Relaxed structures: YScN2

Films of YScN2 with (010) faces were cut to different thicknesses. Each has the bulk's composition, and bare surfaces. Indices refer to the conventional cell of the ordered crystal (C2/m). On the cubic axes of the simpler crystal in which Sc and Y aren't told apart, (010) is of the type {110}. The in-plane lattice was held at the bulk's, and all atoms relaxed.

YScN2 (C2/m), relaxed in PBEsol (Quantum ESPRESSO):
{"group": "C2/m", "cell": {"a": 10.944, "b": 3.303, "c": 5.737, "beta": 100.11}, "sites": [["N", "2a", 0, 0, 0], ["N", "2d", 0, 0.5, 0.5], ["N", "4i", 0.2462, 0, 0.7673], ["Sc", "4i", 0.127, 0.5, 0.8802], ["Y", "4i", 0.1242, 0, 0.3711]]}

The (010) surface of YScN2 (C2/m), 5.0 Å film, relaxed in PBEsol (Quantum ESPRESSO):
24
Lattice="5.7371 0 0 -1.9206 10.7745 0 0 0 16.3051" pbc="T T F"
Y 3.062 4.1 6.518
Y 0.755 6.674 6.518
N 2.869 0 6.6
N 0.552 2.598 6.591
N 3.265 8.177 6.591
Sc 4.744 1.293 6.683
N -0.96 5.387 6.691
Sc -0.927 9.482 6.683
N 0 0 8.153
Y 1.865 1.388 8.153
N 3.799 2.73 8.153
Sc 0.005 3.954 8.153
N 1.908 5.387 8.153
Sc 3.811 6.82 8.153
N 0.017 8.045 8.153
Y 1.952 9.386 8.153
Sc 4.744 1.293 9.622
N -0.96 5.387 9.615
Sc -0.927 9.482 9.622
N 2.869 0 9.705
N 0.552 2.598 9.714
N 3.265 8.177 9.714
Y 3.062 4.1 9.787
Y 0.755 6.674 9.787

The (010) surface of YScN2 (C2/m), 6.6 Å film, relaxed in PBEsol (Quantum ESPRESSO):
32
Lattice="5.7371 0 0 -1.9206 10.7745 0 0 0 17.9577" pbc="T T F"
Y 2.902 4.013 6.481
Y 0.914 6.761 6.481
N 2.869 0 6.657
N 0.777 2.665 6.679
N -0.96 5.387 6.688
N 3.039 8.11 6.679
Sc 4.806 1.336 6.757
Sc -0.99 9.439 6.757
N 1.908 5.387 7.905
N 3.86 2.713 7.985
Sc -0.025 4.042 7.956
Sc 3.842 6.733 7.956
N -0.043 8.061 7.985
N 0 0 8.061
Y 1.897 1.349 8.104
Y 1.919 9.425 8.104
Y 2.879 4.038 9.854
N -0.96 5.387 9.896
Y 0.937 6.737 9.854
Sc 4.802 1.346 10.001
N 0.917 2.674 9.973
N 2.9 8.1 9.973
Sc -0.985 9.429 10.001
N 2.869 0 10.053
Sc -0.029 4.052 11.2
Sc 3.846 6.723 11.2
N 0 0 11.27
N 4 2.723 11.279
N 1.908 5.387 11.301
N -0.183 8.052 11.279
Y 1.874 1.374 11.476
Y 1.942 9.401 11.476

The (010) surface of YScN2 (C2/m), 8.3 Å film, relaxed in PBEsol (Quantum ESPRESSO):
40
Lattice="5.7371 0 0 -1.9206 10.7745 0 0 0 19.6103" pbc="T T F"
Y 3.024 4.075 6.508
Y 0.792 6.699 6.508
N 2.869 0 6.589
N 0.632 2.62 6.638
N 3.185 8.155 6.638
Sc 4.792 1.325 6.739
N -0.96 5.387 6.73
Sc -0.975 9.449 6.739
N 1.908 5.387 7.974
Y 1.902 1.366 8.083
N 3.853 2.703 8.102
Sc 0.001 3.998 8.105
Sc 3.816 6.777 8.105
N -0.036 8.072 8.102
Y 1.914 9.408 8.083
N 0 0 8.179
N 2.869 0 9.805
Sc 4.816 1.346 9.805
N 0.821 2.736 9.805
Y 2.915 4.071 9.805
N -0.96 5.387 9.805
Y 0.901 6.704 9.805
N 2.995 8.038 9.805
Sc -1 9.428 9.805
N 0 0 11.431
Y 1.902 1.366 11.527
N 3.853 2.703 11.508
Sc 0.001 3.998 11.506
Sc 3.816 6.777 11.506
N -0.036 8.072 11.508
Y 1.914 9.408 11.527
N 1.908 5.387 11.636
Sc 4.792 1.325 12.871
N -0.96 5.387 12.88
Sc -0.975 9.449 12.871
N 2.869 0 13.022
N 0.632 2.62 12.972
N 3.185 8.155 12.972
Y 3.024 4.075 13.103
Y 0.792 6.699 13.103
